Relaxed structures: NbWS3Te

One point defect at a time was put into NbWS3Te: S vacancy (site 3 of 3); W-on-Nb antisite; W vacancy. The perfect cell has 24 atoms. Its lattice was held, and the atoms relaxed.

A neutral S vacancy (site 3 of 3) in NbWS3Te (P3m1), 24-atom cell, relaxed in PBE+D3(BJ) (VASP):
{"group": "P3m1", "cell": {"a": 6.455, "c": 12.759}, "sites": [["Nb", "1a", 0, 0, 0.2765], ["Nb", "3d", 0.0001, 0.5, 0.2763], ["S", "1a", 0, 0, 0.8614], ["S", "1b", "1/3", "2/3", 0.3981], ["S", "3d", 0.0025, 0.5013, 0.6199], ["S", "3d", 0.3338, 0.1669, 0.398], ["S", "3d", 0.5031, 0.0061, 0.8612], ["Te", "1b", "1/3", "2/3", 0.1035], ["Te", "3d", 0.3333, 0.1666, 0.104], ["W", "1b", "1/3", "2/3", 0.7411], ["W", "3d", 0.3267, 0.1634, 0.7403]]}

A neutral W-on-Nb antisite in NbWS3Te (P3m1), 24-atom cell, relaxed in PBE+D3(BJ) (VASP):
{"group": "P3m1", "cell": {"a": 6.455, "c": 12.759}, "sites": [["Nb", "3d", 0.5005, 0.001, 0.2747], ["S", "1a", 0, 0, 0.62], ["S", "1a", 0, 0, 0.8632], ["S", "1b", "1/3", "2/3", 0.3973], ["S", "3d", 0.0001, 0.5001, 0.62], ["S", "3d", 0.3291, 0.1645, 0.3929], ["S", "3d", 0.5002, 0.0005, 0.863], ["Te", "1b", "1/3", "2/3", 0.0989], ["Te", "3d", 0.3309, 0.1655, 0.111], ["W", "1a", 0, 0, 0.2705], ["W", "1b", "1/3", "2/3", 0.7415], ["W", "3d", 0.3332, 0.1666, 0.7414]]}
